Relaxed structures: Nb

Films of Nb with (311) faces were cut to different thicknesses. Each has the bulk's composition, and bare surfaces. The in-plane lattice was held at the bulk's, and all atoms relaxed.

The (311) surface of Nb (Im-3m), 4.0 Å film, relaxed in PBEsol (GPAW):
8
Lattice="4.6178 0 0 -2.3089 7.6578 0 0 0 16.4815" pbc="T T F"
Nb 2.309 5.04 6.881
Nb 2.309 2.246 7.125
Nb 0 7.048 7.455
Nb 0 4.212 8.124
Nb 0 1.357 8.358
Nb 2.309 6.179 9.026
Nb 2.309 3.323 9.357
Nb 2.309 0.529 9.6

The (311) surface of Nb (Im-3m), 4.5 Å film, relaxed in PBEsol (GPAW):
9
Lattice="4.6178 0 0 -2.3089 7.6578 0 0 0 16.9788" pbc="T T F"
Nb 2.309 4.768 6.775
Nb 2.309 2.146 7.146
Nb 0 7.022 7.575
Nb 0 4.196 8.066
Nb 0 1.392 8.489
Nb 2.309 6.246 8.912
Nb 2.309 3.421 9.404
Nb 2.309 0.638 9.833
Nb 0 5.675 10.204

The (311) surface of Nb (Im-3m), 5.0 Å film, relaxed in PBEsol (GPAW):
10
Lattice="4.6178 0 0 -2.3089 7.6578 0 0 0 17.4762" pbc="T T F"
Nb 2.309 5.04 6.84
Nb 2.309 2.354 7.048
Nb 0 7.038 7.684
Nb 0 4.209 8.028
Nb 0 1.469 8.394
Nb 2.309 6.189 9.082
Nb 2.309 3.449 9.449
Nb 2.309 0.62 9.792
Nb 0 5.304 10.428
Nb 0 2.618 10.637

The (311) surface of Nb (Im-3m), 5.5 Å film, relaxed in PBEsol (GPAW):
11
Lattice="4.6178 0 0 -2.3089 7.6578 0 0 0 17.9735" pbc="T T F"
Nb 2.309 4.982 6.81
Nb 2.309 2.24 7.135
Nb 0 6.94 7.587
Nb 0 4.174 8.056
Nb 0 1.432 8.495
Nb 2.309 6.265 8.987
Nb 2.309 3.441 9.479
Nb 2.309 0.7 9.918
Nb 0 5.591 10.387
Nb 0 2.633 10.838
Nb 2.309 7.549 11.163
